Relaxed structures: Sb2Se2Te

In Sb2Se2Te, one Se atom in 14 (6-fold site) was replaced by Ge, Br or I. All runs used one cell of 35 atoms, in which the atoms and the lattice relaxed.

Ge substituting for Se (6-fold site) in Sb2Se2Te (R3m), 1 in 14, relaxed in r2SCAN+D3(BJ):
{"group": "R3", "cell": {"a": 10.846, "c": 29.44}, "sites": [["Ge", "3a", 0, 0, 0.3204], ["Sb", "3a", 0, 0, 0.7188], ["Sb", "3a", 0, 0, 0.9218], ["Sb", "9b", 0.0463, 0.8151, 0.3794], ["Sb", "9b", 0.0483, 0.808, 0.591], ["Sb", "9b", 0.1417, 0.4275, 0.7164], ["Sb", "9b", 0.1508, 0.4375, 0.9283], ["Se", "3a", 0, 0, 0.54], ["Se", "9b", 0.0484, 0.8122, 0.2081], ["Se", "9b", 0.0487, 0.8068, 0.9864], ["Se", "9b", 0.1408, 0.4266, 0.3195], ["Se", "9b", 0.1521, 0.4315, 0.5395], ["Te", "3a", 0, 0, 0.1093], ["Te", "9b", 0.051, 0.8117, 0.7759], ["Te", "9b", 0.1452, 0.4299, 0.1082]]}

Ge substituting for Se (6-fold site) in Sb2Se2Te (R3m), 1 in 14, relaxed in rVV10:
{"group": "R3", "cell": {"a": 11.134, "c": 29.164}, "sites": [["Ge", "3a", 0, 0, 0.5363], ["Sb", "3a", 0, 0, 0.1378], ["Sb", "3a", 0, 0, 0.9356], ["Sb", "9b", 0.047, 0.2299, 0.5987], ["Sb", "9b", 0.0482, 0.2389, 0.8057], ["Sb", "9b", 0.1433, 0.716, 0.9339], ["Sb", "9b", 0.1483, 0.7131, 0.1413], ["Se", "3a", 0, 0, 0.3202], ["Se", "9b", 0.0469, 0.2385, 0.2047], ["Se", "9b", 0.0508, 0.2367, 0.9873], ["Se", "9b", 0.1411, 0.7148, 0.5378], ["Se", "9b", 0.1447, 0.7141, 0.3197], ["Te", "3a", 0, 0, 0.7449], ["Te", "9b", 0.0485, 0.2376, 0.4119], ["Te", "9b", 0.145, 0.7169, 0.7445]]}

Br substituting for Se (6-fold site) in Sb2Se2Te (R3m), 1 in 14, relaxed in r2SCAN+D3(BJ):
{"group": "R3", "cell": {"a": 11.008, "c": 29.368}, "sites": [["Br", "3a", 0, 0, 0.3198], ["Sb", "3a", 0, 0, 0.712], ["Sb", "3a", 0, 0, 0.9284], ["Sb", "9b", 0.0442, 0.8095, 0.5928], ["Sb", "9b", 0.0494, 0.8045, 0.3868], ["Sb", "9b", 0.136, 0.4196, 0.9206], ["Sb", "9b", 0.1433, 0.4305, 0.714], ["Se", "3a", 0, 0, 0.5426], ["Se", "9b", 0.0466, 0.8112, 0.9864], ["Se", "9b", 0.0492, 0.8082, 0.2073], ["Se", "9b", 0.1413, 0.4286, 0.5413], ["Se", "9b", 0.1448, 0.4296, 0.3193], ["Te", "3a", 0, 0, 0.1069], ["Te", "9b", 0.05, 0.8128, 0.7749], ["Te", "9b", 0.1405, 0.4262, 0.1094]]}

Br substituting for Se (6-fold site) in Sb2Se2Te (R3m), 1 in 14, relaxed in rVV10:
{"group": "R3", "cell": {"a": 11.264, "c": 29.161}, "sites": [["Br", "3a", 0, 0, 0.6804], ["Sb", "3a", 0, 0, 0.0734], ["Sb", "3a", 0, 0, 0.2856], ["Sb", "9b", 0.0457, 0.2362, 0.9504], ["Sb", "9b", 0.0499, 0.2471, 0.7473], ["Sb", "9b", 0.1379, 0.7162, 0.2786], ["Sb", "9b", 0.1426, 0.7107, 0.0757], ["Se", "3a", 0, 0, 0.4609], ["Se", "9b", 0.0465, 0.2379, 0.1285], ["Se", "9b", 0.0485, 0.2375, 0.3475], ["Se", "9b", 0.1417, 0.7153, 0.4625], ["Se", "9b", 0.1442, 0.7138, 0.6804], ["Te", "3a", 0, 0, 0.8896], ["Te", "9b", 0.0478, 0.2399, 0.5544], ["Te", "9b", 0.146, 0.7163, 0.8887]]}

I substituting for Se (6-fold site) in Sb2Se2Te (R3m), 1 in 14, relaxed in r2SCAN+D3(BJ):
{"group": "R3", "cell": {"a": 11.024, "c": 29.465}, "sites": [["I", "3a", 0, 0, 0.6804], ["Sb", "3a", 0, 0, 0.0716], ["Sb", "3a", 0, 0, 0.2873], ["Sb", "9b", 0.0457, 0.236, 0.953], ["Sb", "9b", 0.0492, 0.2524, 0.7475], ["Sb", "9b", 0.1349, 0.7174, 0.2784], ["Sb", "9b", 0.1412, 0.709, 0.0739], ["Se", "3a", 0, 0, 0.4569], ["Se", "9b", 0.0485, 0.2385, 0.3473], ["Se", "9b", 0.0539, 0.2387, 0.1261], ["Se", "9b", 0.141, 0.717, 0.4594], ["Se", "9b", 0.1453, 0.7143, 0.6803], ["Te", "3a", 0, 0, 0.8936], ["Te", "9b", 0.0479, 0.2411, 0.5572], ["Te", "9b", 0.1516, 0.722, 0.8909]]}

I substituting for Se (6-fold site) in Sb2Se2Te (R3m), 1 in 14, relaxed in rVV10:
{"group": "R3", "cell": {"a": 11.287, "c": 29.251}, "sites": [["I", "3a", 0, 0, 0.9663], ["Sb", "3a", 0, 0, 0.359], ["Sb", "3a", 0, 0, 0.5708], ["Sb", "9b", 0.0449, 0.236, 0.2364], ["Sb", "9b", 0.0499, 0.2523, 0.0346], ["Sb", "9b", 0.1347, 0.7175, 0.5626], ["Sb", "9b", 0.1411, 0.709, 0.3613], ["Se", "3a", 0, 0, 0.7462], ["Se", "9b", 0.0484, 0.2385, 0.6331], ["Se", "9b", 0.0533, 0.2382, 0.4149], ["Se", "9b", 0.141, 0.7158, 0.7484], ["Se", "9b", 0.1448, 0.7147, 0.9663], ["Te", "3a", 0, 0, 0.1759], ["Te", "9b", 0.0482, 0.2406, 0.8399], ["Te", "9b", 0.1513, 0.7215, 0.1736]]}
